Relaxed structures: Y2C

In Y2C, every Y atom was replaced by La or Lu. Each began in the structure of Y2C, and the atoms and the lattice relaxed within its symmetry.

Y2C (P-3m1), relaxed in r2SCAN+D3(BJ)-ATM (our DFT code):
{"group": "P-3m1", "cell": {"a": 3.586, "c": 6.21}, "sites": [["C", "1a", 0, 0, 0], ["Y", "2d", "1/3", "2/3", 0.2174]]}

Y2C (P-3m1), relaxed in r2SCAN-L (VASP):
{"group": "P-3m1", "cell": {"a": 3.592, "c": 6.18}, "sites": [["C", "1a", 0, 0, 0], ["Y", "2d", "1/3", "2/3", 0.2183]]}

La2C (P-3m1), relaxed in r2SCAN (our DFT code):
{"group": "P-3m1", "cell": {"a": 3.735, "c": 6.927}, "sites": [["C", "1a", 0, 0, 0], ["La", "2d", "1/3", "2/3", 0.2091]]}

La2C (P-3m1), relaxed in PBEsol (our DFT code):
{"group": "P-3m1", "cell": {"a": 3.662, "c": 6.783}, "sites": [["C", "1a", 0, 0, 0], ["La", "2d", "1/3", "2/3", 0.212]]}

La2C (P-3m1), relaxed in r2SCAN+D3(BJ)-ATM (our DFT code):
{"group": "P-3m1", "cell": {"a": 3.718, "c": 6.841}, "sites": [["C", "1a", 0, 0, 0], ["La", "2d", "1/3", "2/3", 0.2119]]}

La2C (P-3m1), relaxed in r2SCAN-L (VASP):
{"group": "P-3m1", "cell": {"a": 3.743, "c": 6.868}, "sites": [["C", "1a", 0, 0, 0], ["La", "2d", "1/3", "2/3", 0.211]]}

Lu2C (P-3m1), relaxed in r2SCAN (our DFT code):
{"group": "P-3m1", "cell": {"a": 3.479, "c": 5.943}, "sites": [["C", "1a", 0, 0, 0], ["Lu", "2d", "1/3", "2/3", 0.2204]]}

Lu2C (P-3m1), relaxed in r2SCAN+D3(BJ)-ATM (our DFT code):
{"group": "P-3m1", "cell": {"a": 3.467, "c": 5.914}, "sites": [["C", "1a", 0, 0, 0], ["Lu", "2d", "1/3", "2/3", 0.2214]]}

Lu2C (P-3m1), relaxed in r2SCAN-L (VASP):
{"group": "P-3m1", "cell": {"a": 3.488, "c": 5.915}, "sites": [["C", "1a", 0, 0, 0], ["Lu", "2d", "1/3", "2/3", 0.2221]]}

La2C (P-3m1), held on the lattice of Y2C, relaxed in r2SCAN (our DFT code):
{"group": "P-3m1", "cell": {"a": 3.598, "c": 6.245}, "sites": [["C", "1a", 0, 0, 0], ["La", "2d", "1/3", "2/3", 0.2323]]}

La2C (P-3m1), held on the lattice of Y2C, relaxed in PBEsol (our DFT code):
{"group": "P-3m1", "cell": {"a": 3.544, "c": 6.192}, "sites": [["C", "1a", 0, 0, 0], ["La", "2d", "1/3", "2/3", 0.2328]]}

La2C (P-3m1), held on the lattice of Y2C, relaxed in r2SCAN+D3(BJ)-ATM (our DFT code):
{"group": "P-3m1", "cell": {"a": 3.586, "c": 6.21}, "sites": [["C", "1a", 0, 0, 0], ["La", "2d", "1/3", "2/3", 0.234]]}

La2C (P-3m1), held on the lattice of Y2C, relaxed in r2SCAN-L (VASP):
{"group": "P-3m1", "cell": {"a": 3.592, "c": 6.181}, "sites": [["C", "1a", 0, 0, 0], ["La", "2d", "1/3", "2/3", 0.2352]]}
